Relaxed structures: PtSi

One point defect at a time was put into PtSi: Pt vacancy; Pt interstitial; C interstitial. The perfect cell has 32 atoms. Its lattice was held, and the atoms relaxed.

A neutral Pt interstitial in PtSi (Pnma), 32-atom cell, relaxed in PBEsol (VASP):
33
Lattice="-5.5796 0 -5.9246 5.5796 0 -5.9246 5.5796 -7.2062 0" pbc="T T T"
Pt -0.07 -0.901 -10.886
Pt 2.78 -4.546 -10.023
Si 6.641 -6.081 -9.441
Si 1.062 -2.927 -9.441
Si 4.593 -4.514 -8.412
Pt 1.024 -0.901 -8.411
Si -1.281 -0.901 -8.143
Pt 2.724 -6.29 -7.745
Pt 8.516 -6.236 -7.738
Pt 2.936 -2.772 -7.738
Pt 5.625 -2.715 -7.105
Pt 5.469 -6.166 -6.963
Pt -0.11 -2.842 -6.963
Si 7.356 -4.576 -6.43
Si 1.776 -4.432 -6.43
Si -3.776 -0.901 -6.371
Si 1.975 -0.901 -6.307
Si 9.412 -6.336 -5.421
Si 3.709 -6.238 -5.437
Si -1.87 -2.77 -5.437
Si 3.833 -2.672 -5.421
Pt -0.055 -4.514 -4.817
Pt 5.525 -4.494 -4.817
Pt 0.116 -0.901 -4.816
Pt -2.542 -0.901 -4.202
Pt 2.78 -4.462 -4.098
Pt 2.81 -0.901 -4.047
Si 6.548 -6.288 -3.491
Si 0.968 -2.72 -3.491
Si 4.593 -4.494 -2.487
Si -0.884 -0.901 -2.48
Pt 2.724 -2.718 -1.82
Pt 5.625 -6.292 -1.18

A neutral C interstitial in PtSi (Pnma), 32-atom cell, relaxed in PBEsol (VASP):
33
Lattice="-5.5796 0 -5.9246 5.5796 0 -5.9246 5.5796 -7.2062 0" pbc="T T T"
Pt 0.011 -0.901 -10.599
Pt 2.805 -4.531 -10.072
Si 6.62 -6.24 -9.448
Si 1.04 -2.768 -9.448
Si 4.631 -4.324 -8.532
Si -0.956 -0.901 -8.303
Pt 2.808 -6.378 -7.784
Pt 8.45 -6.269 -7.818
Pt 2.87 -2.739 -7.818
Pt 5.589 -5.966 -7.272
Pt 0.009 -3.042 -7.272
Pt 5.638 -2.61 -7.025
C 0.215 -0.901 -6.777
Si 1.838 -4.529 -6.494
Si 7.418 -4.479 -6.494
Si 2.005 -0.901 -6.55
Si -3.77 -0.901 -6.414
Si 3.822 -6.268 -5.502
Si 9.39 -6.286 -5.465
Si -1.757 -2.74 -5.502
Si 3.811 -2.721 -5.465
Pt 0.03 -4.473 -4.858
Pt 5.609 -4.535 -4.858
Pt -0.084 -0.901 -4.688
Pt -2.82 -0.901 -4.157
Pt 2.788 -0.901 -4.225
Pt 2.805 -4.477 -4.148
Si 6.6 -6.323 -3.487
Si 1.02 -2.685 -3.487
Si 4.631 -4.684 -2.607
Si -0.983 -0.901 -2.472
Pt 2.808 -2.629 -1.859
Pt 5.638 -6.397 -1.101
